Relaxed structures: Ti2TaCu6

Hydrostatic pressure was applied to Ti2TaCu6. The atoms and the lattice relaxed at each pressure.

Ti2TaCu6 (P6/mmm), at 1.5 GPa, relaxed in r2SCAN (VASP):
{"group": "P6/mmm", "cell": {"a": 7.302, "c": 2.553}, "sites": [["Cu", "6k", 0, 0.3348, 0.5], ["Ta", "1a", 0, 0, 0], ["Ti", "2c", "1/3", "2/3", 0]]}

Ti2TaCu6 (P6/mmm), at 1.5 GPa, relaxed in PBEsol (VASP):
{"group": "P6/mmm", "cell": {"a": 7.261, "c": 2.539}, "sites": [["Cu", "6k", 0, 0.3349, 0.5], ["Ta", "1a", 0, 0, 0], ["Ti", "2c", "1/3", "2/3", 0]]}

Ti2TaCu6 (P6/mmm), at 3 GPa, relaxed in r2SCAN (VASP):
{"group": "P6/mmm", "cell": {"a": 7.282, "c": 2.545}, "sites": [["Cu", "6k", 0, 0.3349, 0.5], ["Ta", "1a", 0, 0, 0], ["Ti", "2c", "1/3", "2/3", 0]]}

Ti2TaCu6 (P6/mmm), at 3 GPa, relaxed in PBEsol (VASP):
{"group": "P6/mmm", "cell": {"a": 7.241, "c": 2.531}, "sites": [["Cu", "6k", 0, 0.3349, 0.5], ["Ta", "1a", 0, 0, 0], ["Ti", "2c", "1/3", "2/3", 0]]}

Ti2TaCu6 (P6/mmm), at 4.5 GPa, relaxed in r2SCAN (VASP):
{"group": "P6/mmm", "cell": {"a": 7.262, "c": 2.537}, "sites": [["Cu", "6k", 0, 0.335, 0.5], ["Ta", "1a", 0, 0, 0], ["Ti", "2c", "1/3", "2/3", 0]]}

Ti2TaCu6 (P6/mmm), at 4.5 GPa, relaxed in PBEsol (VASP):
{"group": "P6/mmm", "cell": {"a": 7.222, "c": 2.524}, "sites": [["Cu", "6k", 0, 0.335, 0.5], ["Ta", "1a", 0, 0, 0], ["Ti", "2c", "1/3", "2/3", 0]]}

Ti2TaCu6 (P6/mmm), at 6 GPa, relaxed in r2SCAN (VASP):
{"group": "P6/mmm", "cell": {"a": 7.244, "c": 2.529}, "sites": [["Cu", "6k", 0, 0.3351, 0.5], ["Ta", "1a", 0, 0, 0], ["Ti", "2c", "1/3", "2/3", 0]]}

Ti2TaCu6 (P6/mmm), at 6 GPa, relaxed in PBEsol (VASP):
{"group": "P6/mmm", "cell": {"a": 7.204, "c": 2.517}, "sites": [["Cu", "6k", 0, 0.3351, 0.5], ["Ta", "1a", 0, 0, 0], ["Ti", "2c", "1/3", "2/3", 0]]}
